Relaxed structures: VB2

In VB2, every B atom was replaced by C or P. Each began in the structure of VB2, and the atoms and the lattice relaxed within its symmetry.

VB2 (P6/mmm), relaxed in SG4 (VASP):
{"group": "P6/mmm", "cell": {"a": 2.982, "c": 2.987}, "sites": [["B", "2d", "1/3", "2/3", 0.5], ["V", "1a", 0, 0, 0]]}

VP2 (P6/mmm), unstable to distortion according to a learned potential, relaxed in r2SCAN (our DFT code):
{"group": "P6/mmm", "cell": {"a": 4.261, "c": 2.46}, "sites": [["P", "2d", "1/3", "2/3", 0.5], ["V", "1a", 0, 0, 0]]}

VP2 (P6/mmm), unstable to distortion according to a learned potential, relaxed in SG4 (VASP):
{"group": "P6/mmm", "cell": {"a": 4.212, "c": 2.435}, "sites": [["P", "2d", "1/3", "2/3", 0.5], ["V", "1a", 0, 0, 0]]}

VP2 (P6/mmm), unstable to distortion according to a learned potential, relaxed in AM05 (VASP):
{"group": "P6/mmm", "cell": {"a": 4.209, "c": 2.43}, "sites": [["P", "2d", "1/3", "2/3", 0.5], ["V", "1a", 0, 0, 0]]}

VP2 (P6/mmm), unstable to distortion according to a learned potential, relaxed in SCAN (VASP):
{"group": "P6/mmm", "cell": {"a": 4.255, "c": 2.478}, "sites": [["P", "2d", "1/3", "2/3", 0.5], ["V", "1a", 0, 0, 0]]}

VP2 (P6/mmm), unstable to distortion according to a learned potential, relaxed in HSE12s (our DFT code):
{"group": "P6/mmm", "cell": {"a": 4.236, "c": 2.444}, "sites": [["P", "2d", "1/3", "2/3", 0.5], ["V", "1a", 0, 0, 0]]}

VP2 (P6/mmm), unstable to distortion according to a learned potential, relaxed in HSE06 (our DFT code):
{"group": "P6/mmm", "cell": {"a": 4.264, "c": 2.412}, "sites": [["P", "2d", "1/3", "2/3", 0.5], ["V", "1a", 0, 0, 0]]}

VC2 (P6/mmm), held on the lattice of VB2, spin-polarized, relaxed in r2SCAN (our DFT code):
{"group": "P6/mmm", "cell": {"a": 2.985, "c": 3.013}, "sites": [["C", "2d", "1/3", "2/3", 0.5], ["V", "1a", 0, 0, 0]]}

VC2 (P6/mmm), held on the lattice of VB2, spin-polarized, relaxed in AM05 (VASP):
{"group": "P6/mmm", "cell": {"a": 2.982, "c": 2.976}, "sites": [["C", "2d", "1/3", "2/3", 0.5], ["V", "1a", 0, 0, 0]]}

VC2 (P6/mmm), held on the lattice of VB2, spin-polarized, relaxed in HSE12s (our DFT code) (doubtful):
{"group": "P6/mmm", "cell": {"a": 2.968, "c": 2.966}, "sites": [["C", "2d", "1/3", "2/3", 0.5], ["V", "1a", 0, 0, 0]]}

VC2 (P6/mmm), held on the lattice of VB2, spin-polarized, relaxed in HSE06 (our DFT code) (doubtful):
{"group": "P6/mmm", "cell": {"a": 2.976, "c": 2.978}, "sites": [["C", "2d", "1/3", "2/3", 0.5], ["V", "1a", 0, 0, 0]]}
